Relaxed structures: Pt9ZnSn2

One point defect at a time was put into Pt9ZnSn2: Pt vacancy (site 3 of 4); Zn-on-Pt antisite (site 3 of 4); Sn-on-Pt antisite (site 4 of 4). The perfect cell has 24 atoms. Its lattice was held, and the atoms relaxed.

A neutral Pt vacancy (site 3 of 4) in Pt9ZnSn2 (P4/mmm), 24-atom cell, relaxed in r2SCAN:
{"group": "I4mm", "cell": {"a": 5.631, "c": 23.879}, "sites": [["Pt", "2a", 0, 0, 0.0011], ["Pt", "2a", 0, 0, 0.3325], ["Pt", "2a", 0, 0, 0.5004], ["Pt", "2a", 0, 0, 0.6651], ["Pt", "2a", 0, 0, 0.8367], ["Pt", "8c", 0.2474, 0.2474, 0.0808], ["Pt", "8c", 0.249, 0.249, 0.2481], ["Pt", "8c", 0.2492, 0.2492, 0.421], ["Sn", "4b", 0, 0.5, 0.1636], ["Sn", "4b", 0, 0.5, 0.3355], ["Zn", "4b", 0, 0.5, 0.0006]]}

A neutral Pt vacancy (site 3 of 4) in Pt9ZnSn2 (P4/mmm), 24-atom cell, relaxed in PBEsol:
{"group": "I4mm", "cell": {"a": 5.604, "c": 23.764}, "sites": [["Pt", "2a", 0, 0, 0.001], ["Pt", "2a", 0, 0, 0.3327], ["Pt", "2a", 0, 0, 0.5004], ["Pt", "2a", 0, 0, 0.6651], ["Pt", "2a", 0, 0, 0.8365], ["Pt", "8c", 0.2476, 0.2476, 0.0805], ["Pt", "8c", 0.2492, 0.2492, 0.2483], ["Pt", "8c", 0.2492, 0.2492, 0.421], ["Sn", "4b", 0, 0.5, 0.1636], ["Sn", "4b", 0, 0.5, 0.3355], ["Zn", "4b", 0, 0.5, 0.0006]]}

A neutral Zn-on-Pt antisite (site 3 of 4) in Pt9ZnSn2 (P4/mmm), 24-atom cell, relaxed in r2SCAN:
{"group": "I4mm", "cell": {"a": 5.631, "c": 23.879}, "sites": [["Pt", "2a", 0, 0, 0.0008], ["Pt", "2a", 0, 0, 0.3326], ["Pt", "2a", 0, 0, 0.5007], ["Pt", "2a", 0, 0, 0.6653], ["Pt", "2a", 0, 0, 0.8342], ["Pt", "8c", 0.2478, 0.2478, 0.0816], ["Pt", "8c", 0.2487, 0.2487, 0.2473], ["Pt", "8c", 0.2497, 0.2497, 0.4208], ["Sn", "4b", 0, 0.5, 0.1631], ["Sn", "4b", 0, 0.5, 0.3376], ["Zn", "2a", 0, 0, 0.1663], ["Zn", "4b", 0, 0.5, 0.0001]]}

A neutral Zn-on-Pt antisite (site 3 of 4) in Pt9ZnSn2 (P4/mmm), 24-atom cell, relaxed in PBEsol:
{"group": "I4mm", "cell": {"a": 5.604, "c": 23.764}, "sites": [["Pt", "2a", 0, 0, 0.0007], ["Pt", "2a", 0, 0, 0.3327], ["Pt", "2a", 0, 0, 0.5006], ["Pt", "2a", 0, 0, 0.6653], ["Pt", "2a", 0, 0, 0.8344], ["Pt", "8c", 0.2481, 0.2481, 0.0813], ["Pt", "8c", 0.2489, 0.2489, 0.2476], ["Pt", "8c", 0.2497, 0.2497, 0.4208], ["Sn", "4b", 0, 0.5, 0.1631], ["Sn", "4b", 0, 0.5, 0.3375], ["Zn", "2a", 0, 0, 0.166], ["Zn", "4b", 0, 0.5, 0]]}

A neutral Sn-on-Pt antisite (site 4 of 4) in Pt9ZnSn2 (P4/mmm), 24-atom cell, relaxed in r2SCAN:
24
Lattice="-3.9819 3.9819 0 -3.9819 -3.9819 0 0 -3.9819 11.9397" pbc="T T T"
Sn -3.982 -1.991 1.766
Pt -5.973 0 1.925
Pt -1.991 0 1.925
Pt -3.982 1.991 1.961
Pt -3.982 -3.749 3.925
Pt -3.982 -0.233 3.925
Sn -6.153 -1.991 4.022
Sn -1.811 -1.991 4.022
Pt -5.973 0 5.95
Pt -1.991 0 5.95
Pt -3.982 -5.973 5.984
Pt -3.982 -1.991 6.085
Pt -3.982 -4.033 7.988
Pt -3.982 0.051 7.988
Sn -5.969 -1.991 8.064
Sn -1.995 -1.991 8.064
Pt -5.973 -3.982 10.03
Pt -1.991 -3.982 10.03
Pt -3.982 -1.991 9.96
Pt -3.982 -5.973 10.064
Zn -5.801 -1.991 11.833
Zn -2.163 -1.991 11.833
Pt -3.982 -7.944 11.933
Pt -3.982 -4.001 11.933

A neutral Sn-on-Pt antisite (site 4 of 4) in Pt9ZnSn2 (P4/mmm), 24-atom cell, relaxed in PBEsol:
24
Lattice="-3.9623 3.9623 0 -3.9623 -3.9623 0 0 -3.9623 11.8818" pbc="T T T"
Sn -3.962 -1.981 1.758
Pt -5.943 0 1.913
Pt -1.981 0 1.913
Pt -3.962 1.981 1.945
Pt -3.962 -3.75 3.91
Pt -3.962 -0.213 3.91
Sn -6.114 -1.981 3.999
Sn -1.81 -1.981 3.999
Pt -5.943 0 5.927
Pt -1.981 0 5.927
Pt -3.962 -5.943 5.959
Pt -3.962 -1.981 6.042
Pt -3.962 -4.008 7.951
Sn -5.941 -1.981 8.021
Sn -1.984 -1.981 8.021
Pt -3.962 0.046 7.951
Pt -3.962 -1.981 9.913
Pt -3.962 -5.943 10.021
Pt -5.943 -3.962 9.981
Pt -1.981 -3.962 9.981
Zn -5.784 -1.981 11.779
Zn -2.14 -1.981 11.779
Pt -3.962 -7.915 11.873
Pt -3.962 -3.972 11.873
